Relaxed structures: NaF

In NaF, every Na atom was replaced by Li, K or Ag. Each began in the structure of NaF, and the atoms and the lattice relaxed within its symmetry.

KF (Fm-3m), relaxed in LDA (Quantum ESPRESSO):
{"group": "Fm-3m", "cell": {"a": 5.161}, "sites": [["F", "4b", 0, 0, 0.5], ["K", "4a", 0, 0, 0]]}

AgF (Fm-3m), held on the lattice of NaF, relaxed in LDA (Quantum ESPRESSO):
{"group": "Fm-3m", "cell": {"a": 4.523}, "sites": [["Ag", "4a", 0, 0, 0], ["F", "4b", 0, 0, 0.5]]}
